Relaxed structures: Cd3Hg2Te5

The amount of As in Cd3Hg2Te5 was varied, by putting it in place of one Te atom (next to 4 Cd) in cells of 20 and 10 atoms. In each cell the atoms and the lattice relaxed.

Cd3Hg2Te5 (I-4m2), relaxed in PBE (VASP):
{"group": "I-4m2", "cell": {"a": 4.696, "c": 33.105}, "sites": [["Cd", "2a", 0, 0, 0], ["Cd", "4e", 0, 0, 0.4003], ["Hg", "4e", 0, 0, 0.1998], ["Te", "2d", 0, 0.5, 0.75], ["Te", "4f", 0, 0.5, 0.1494], ["Te", "4f", 0, 0.5, 0.5498]]}

Cd3Hg2Te5 (I-4m2), relaxed in PBE+D3 (CP2K):
{"group": "I-4m2", "cell": {"a": 4.649, "c": 32.741}, "sites": [["Cd", "2a", 0, 0, 0], ["Cd", "4e", 0, 0, 0.4005], ["Hg", "4e", 0, 0, 0.1997], ["Te", "2d", 0, 0.5, 0.75], ["Te", "4f", 0, 0.5, 0.1491], ["Te", "4f", 0, 0.5, 0.5497]]}

As substituting for Te (next to 4 Cd) in Cd3Hg2Te5 (I-4m2), 10% As, relaxed in PBE (VASP):
20
Lattice="-4.6431 4.6478 0 -4.6755 -4.6802 0 2.3377 2.3401 16.3878" pbc="T T T"
Cd -4.666 0.13 0.157
Cd -4.637 4.502 0.157
Te -4.667 -2.348 1.64
As -4.651 2.316 1.632
Cd -6.831 2.301 3.107
Cd -2.471 2.33 3.107
Te -6.989 -0.024 4.829
Te -2.33 -0.008 4.819
Hg -4.654 -0.047 6.472
Hg -0.005 0.031 6.472
Te -4.651 2.316 8.144
Te -4.667 -2.348 8.188
Hg -6.958 2.291 9.843
Hg -2.345 2.341 9.843
Te -2.33 -0.008 11.497
Te -2.313 4.656 11.533
Cd -4.636 -0.022 13.196
Cd -0.024 0.006 13.196
Te -4.651 2.316 14.824
Te 0.008 2.332 14.835

As substituting for Te (next to 4 Cd) in Cd3Hg2Te5 (I-4m2), 10% As, relaxed in PBE+D3 (CP2K):
20
Lattice="-4.5879 4.5963 0 -4.6224 -4.6309 0 2.3112 2.3154 16.2386" pbc="T T T"
Cd -4.611 0.125 0.16
Cd -4.582 4.454 0.16
Te -4.614 -2.324 1.626
As -4.597 2.29 1.609
Cd -6.746 2.275 3.073
Cd -2.447 2.304 3.073
Te -6.908 -0.026 4.767
Te -2.303 -0.009 4.755
Hg -4.598 -0.075 6.408
Hg -0.007 0.057 6.408
Te -4.597 2.29 8.039
Te 0.009 2.307 8.136
Hg -6.849 2.257 9.758
Hg -2.344 2.322 9.758
Te -2.303 -0.009 11.396
Te -2.285 4.605 11.447
Cd -4.577 -0.025 13.084
Cd -0.029 0.008 13.084
Te -4.597 2.29 14.696
Te 0.009 2.307 14.711

As substituting for Te (next to 4 Cd) in Cd3Hg2Te5 (I-4m2), 20% As, relaxed in PBE (VASP):
10
Lattice="0 -4.5846 0 -4.5865 0 0 2.2933 -2.2923 -16.5576" pbc="T T T"
Cd -2.293 -2.292 -16.293
As -2.293 -4.585 -14.898
Cd 0 -4.585 -13.533
Te 0 -2.292 -11.759
Hg -2.293 -2.292 -10.061
Te -2.293 -4.585 -8.333
Hg 0 -4.585 -6.612
Te 0 -2.292 -4.895
Cd -2.293 -2.292 -3.183
Te -2.293 -4.585 -1.5

As substituting for Te (next to 4 Cd) in Cd3Hg2Te5 (I-4m2), 20% As, relaxed in r2SCAN (VASP):
10
Lattice="0 -4.5421 0 -4.539 0 0 2.2695 -2.2711 -16.363" pbc="T T T"
Cd -2.269 -2.271 -16.08
As -2.269 -4.542 -14.722
Cd 0 -4.542 -13.387
Te 0 -2.271 -11.624
Hg -2.269 -2.271 -9.948
Te -2.269 -4.542 -8.24
Hg 0 -4.542 -6.537
Te 0 -2.271 -4.844
Cd -2.269 -2.271 -3.14
Te -2.269 -4.542 -1.475

As substituting for Te (next to 4 Cd) in Cd3Hg2Te5 (I-4m2), 20% As, relaxed in PBE+D3 (CP2K):
10
Lattice="0 -4.5351 0 -4.5332 0 0 2.2666 -2.2676 -16.3912" pbc="T T T"
Cd -2.267 -2.268 -16.111
As -2.267 -4.535 -14.754
Cd 0 -4.535 -13.417
Te 0 -2.268 -11.67
Hg -2.267 -2.268 -9.974
Te -2.267 -4.535 -8.256
Hg 0 -4.535 -6.541
Te 0 -2.268 -4.831
Cd -2.267 -2.268 -3.134
Te -2.267 -4.535 -1.465
